Relaxed structures: Mo2SSe3

In Mo2SSe3, every Mo atom was replaced by V, Sn, W or Re. Each began in the structure of Mo2SSe3, and the atoms and the lattice relaxed within its symmetry.

Sn2SSe3 (P-3m1), unstable to distortion according to a learned potential, relaxed in PBE+D3(BJ):
{"group": "P-3m1", "cell": {"a": 3.785, "c": 22.807}, "sites": [["S", "2d", "1/3", "2/3", 0.8049], ["Se", "2d", "1/3", "2/3", 0.2993], ["Se", "2d", "1/3", "2/3", 0.4522], ["Se", "2d", "1/3", "2/3", 0.9531], ["Sn", "2d", "1/3", "2/3", 0.1261], ["Sn", "2d", "1/3", "2/3", 0.6261]]}

Re2SSe3 (P-3m1), unstable to distortion according to a learned potential, relaxed in PBE+D3(BJ):
{"group": "P-3m1", "cell": {"a": 3.166, "c": 25.382}, "sites": [["Re", "2d", "1/3", "2/3", 0.1289], ["Re", "2d", "1/3", "2/3", 0.6277], ["S", "2d", "1/3", "2/3", 0.8122], ["Se", "2d", "1/3", "2/3", 0.3036], ["Se", "2d", "1/3", "2/3", 0.4418], ["Se", "2d", "1/3", "2/3", 0.9426]]}

Sn2SSe3 (P-3m1), held on the lattice of Mo2SSe3, relaxed in PBE+D3(BJ):
{"group": "P-3m1", "cell": {"a": 3.244, "c": 25.149}, "sites": [["S", "2d", "1/3", "2/3", 0.8018], ["Se", "2d", "1/3", "2/3", 0.2899], ["Se", "2d", "1/3", "2/3", 0.4594], ["Se", "2d", "1/3", "2/3", 0.9617], ["Sn", "2d", "1/3", "2/3", 0.1304], ["Sn", "2d", "1/3", "2/3", 0.6283]]}
